Relaxed structures: BaAuSb

In BaAuSb, every Ba atom was replaced by Ca or Sr. Each began in the structure of BaAuSb, and the atoms and the lattice relaxed within its symmetry.

CaAuSb (P63/mmc), unstable to distortion according to a learned potential, relaxed in PBEsol (VASP):
{"group": "P6_3/mmc", "cell": {"a": 4.628, "c": 8.019}, "sites": [["Au", "2c", "1/3", "2/3", 0.25], ["Ca", "2a", 0, 0, 0], ["Sb", "2d", "1/3", "2/3", 0.75]]}

CaAuSb (P63/mmc), unstable to distortion according to a learned potential, relaxed in LDA (GPAW):
{"group": "P6_3/mmc", "cell": {"a": 4.586, "c": 7.866}, "sites": [["Au", "2c", "1/3", "2/3", 0.25], ["Ca", "2a", 0, 0, 0], ["Sb", "2d", "1/3", "2/3", 0.75]]}

SrAuSb (P63/mmc), relaxed in PBEsol (VASP):
{"group": "P6_3/mmc", "cell": {"a": 4.684, "c": 8.629}, "sites": [["Au", "2c", "1/3", "2/3", 0.25], ["Sb", "2d", "1/3", "2/3", 0.75], ["Sr", "2a", 0, 0, 0]]}

SrAuSb (P63/mmc), relaxed in LDA (GPAW):
{"group": "P6_3/mmc", "cell": {"a": 4.641, "c": 8.489}, "sites": [["Au", "2c", "1/3", "2/3", 0.25], ["Sb", "2d", "1/3", "2/3", 0.75], ["Sr", "2a", 0, 0, 0]]}

SrAuSb (P63/mmc), held on the lattice of BaAuSb, relaxed in PBEsol (VASP):
{"group": "P6_3/mmc", "cell": {"a": 4.749, "c": 9.22}, "sites": [["Au", "2c", "1/3", "2/3", 0.25], ["Sb", "2d", "1/3", "2/3", 0.75], ["Sr", "2a", 0, 0, 0]]}

SrAuSb (P63/mmc), held on the lattice of BaAuSb, relaxed in LDA (GPAW):
{"group": "P6_3/mmc", "cell": {"a": 4.708, "c": 9.141}, "sites": [["Au", "2c", "1/3", "2/3", 0.25], ["Sb", "2d", "1/3", "2/3", 0.75], ["Sr", "2a", 0, 0, 0]]}
